Relaxed structures: MoSSe

Biaxial strain was applied to MoSSe in the (100) plane. Positive strain is tensile. Indices refer to the conventional cell of the ordered crystal (Cm). On the hexagonal axes of the simpler crystal in which S and Se aren't told apart, (100) is of the type {0001}. The atoms and the rest of the lattice relaxed, so that the only stress is the imposed one.

MoSSe (Cm), -1.2% biaxial strain in the (100) plane, relaxed in PBE+D3(BJ) (VASP):
{"group": "Cm", "cell": {"a": 25.559, "b": 3.173, "c": 5.492, "beta": 101.96}, "sites": [["Mo", "2a", 0.1232, 0.5, 0.9494], ["Mo", "2a", 0.1233, 0, 0.4551], ["Mo", "2a", 0.3742, 0.5, 0.5424], ["Mo", "2a", 0.3743, 0, 0.0483], ["S", "2a", 0.0606, 0, 0.7255], ["S", "2a", 0.0618, 0.5, 0.2262], ["S", "2a", 0.1856, 0, 0.8464], ["S", "2a", 0.3125, 0.5, 0.1518], ["Se", "2a", 0.1922, 0.5, 0.3511], ["Se", "2a", 0.3059, 0, 0.6471], ["Se", "2a", 0.4426, 0, 0.7781], ["Se", "2a", 0.4438, 0.5, 0.2786]]}

MoSSe (Cm), -2.4% biaxial strain in the (100) plane, relaxed in PBE+D3(BJ) (VASP):
{"group": "Cm", "cell": {"a": 25.655, "b": 3.135, "c": 5.425, "beta": 101.71}, "sites": [["Mo", "2a", 0.1257, 0.5, 0.9519], ["Mo", "2a", 0.1257, 0, 0.4571], ["Mo", "2a", 0.3767, 0.5, 0.5454], ["Mo", "2a", 0.3768, 0, 0.0504], ["S", "2a", 0.1877, 0, 0.848], ["S", "2a", 0.3142, 0.5, 0.1538], ["S", "2a", 0.4385, 0, 0.7739], ["S", "2a", 0.4396, 0.5, 0.2746], ["Se", "2a", 0.056, 0, 0.7212], ["Se", "2a", 0.0571, 0.5, 0.2217], ["Se", "2a", 0.1944, 0.5, 0.3527], ["Se", "2a", 0.3075, 0, 0.6492]]}

MoSSe (Cm), -3.6% biaxial strain in the (100) plane, relaxed in PBE+D3(BJ) (VASP):
{"group": "Cm", "cell": {"a": 25.772, "b": 3.096, "c": 5.359, "beta": 101.55}, "sites": [["Mo", "2a", 0.1231, 0.5, 0.9499], ["Mo", "2a", 0.1233, 0, 0.4543], ["Mo", "2a", 0.3743, 0.5, 0.5433], ["Mo", "2a", 0.3743, 0, 0.0478], ["S", "2a", 0.0602, 0, 0.725], ["S", "2a", 0.0612, 0.5, 0.2257], ["S", "2a", 0.186, 0, 0.8466], ["S", "2a", 0.3121, 0.5, 0.1516], ["Se", "2a", 0.1927, 0.5, 0.3513], ["Se", "2a", 0.3053, 0, 0.6468], ["Se", "2a", 0.4433, 0, 0.7787], ["Se", "2a", 0.4442, 0.5, 0.2792]]}

MoSSe (Cm), -3.6% biaxial strain in the (100) plane, other dimensions held, relaxed in PBE+D3(BJ) (VASP):
{"group": "Cm", "cell": {"a": 25.433, "b": 3.096, "c": 5.359, "beta": 101.73}, "sites": [["Mo", "2a", 0.1232, 0.5, 0.9501], ["Mo", "2a", 0.1233, 0, 0.4547], ["Mo", "2a", 0.3742, 0.5, 0.5428], ["Mo", "2a", 0.3743, 0, 0.0475], ["S", "2a", 0.0595, 0, 0.7244], ["S", "2a", 0.0605, 0.5, 0.2251], ["S", "2a", 0.1868, 0, 0.8479], ["S", "2a", 0.3112, 0.5, 0.1503], ["Se", "2a", 0.1935, 0.5, 0.3524], ["Se", "2a", 0.3045, 0, 0.6457], ["Se", "2a", 0.444, 0, 0.7794], ["Se", "2a", 0.445, 0.5, 0.2798]]}
